Crystal record: Ag2GaSn (P4/mmm)

The starting structure is a calculated one from the Alexandria database (agm001205742).

Method
We optimised the atoms and lattice with plane-wave r2SCAN in our DFT code, keeping the symmetry. For comparison we relaxed it with PBEsol (our DFT code).

Computing times, on virtual CPUs of a shared Intel Xeon server
Method | k-points | One run
r2SCAN (our DFT code) | 8×8×9 | 49 s on 1 CPU
r2SCAN (VASP) | 8×8×9 | not given
PBEsol (our DFT code) | 8×8×9 | 31 s on 1 CPU
r2SCAN+SOC (our DFT code) | 8×8×9 | 1.7 min on 1 CPU
SCAN+rVV10 (VASP) | 8×8×9 | not given
HSE06 (our DFT code) | 7×7×7 | 81 s on 2 CPUs
HISS (our DFT code) | 7×7×7 | 78 s on 2 CPUs
One run is the wall time to compute the 4-atom cell from scratch, at fixed geometry with those k-points, plus any analysis of its bands, orbitals and charges, which differs between methods.

The plasma energy is the unscreened one, from the bands' slopes on the Fermi surface, which was sampled on a fine grid of its own, and not on the k-mesh. It is not the plasmon's energy, which is shifted by transitions between bands. Among metals that have been measured, Drude fits to optical data mostly come within 10% of such values for simple and noble metals. They are up to about 40% lower for transition metals and their compounds, and lower still for strongly correlated ones. The mean over directions is a root mean square. The product ρλ of resistivity and mean free path follows from the Fermi surface alone, which was sampled on a fine grid of its own, and not on the k-mesh. It assumes one mean free path λ for all electrons, and gives neither ρ nor λ by itself. The smaller it is, the less resistivity a thin film's or wire's surfaces add. As a guide to real films it is rough: among metals that have been measured, fits to resistivity against thickness match it for some, and are larger for most, at times tenfold. The mean over directions is a harmonic one.

Structure
The crystal is tetragonal (P4/mmm). Its primitive cell in extended XYZ format, in Å:
4
Lattice="4.2473 0 0 0 4.2473 0 0 0 4.301" pbc="T T T"
Ga 0 0 0
Ag 0 2.124 2.151
Ag 2.124 0 2.151
Sn 2.124 2.124 0

Properties
Property | Method and value
Formation energy (eV/atom) | r2SCAN gives 0.130, PBEsol gives 0.034
Volume per atom (Å³) | r2SCAN gives 19.40, PBEsol gives 18.81
Drude plasma energy (mean over directions), in eV | r2SCAN gives 8.92, PBEsol gives 8.79
Resistivity times mean free path, ρλ (mean over directions), in 10⁻¹⁶ Ω m² | r2SCAN gives 8.70, PBEsol gives 8.55

It has no band gap in r2SCAN. It has none in HSE06 or HISS either.

Stability
At 0 K, PBEsol finds an imaginary vibration in a supercell of 108 atoms, which may only come from too few k-points. In r2SCAN it is unstable against its elements.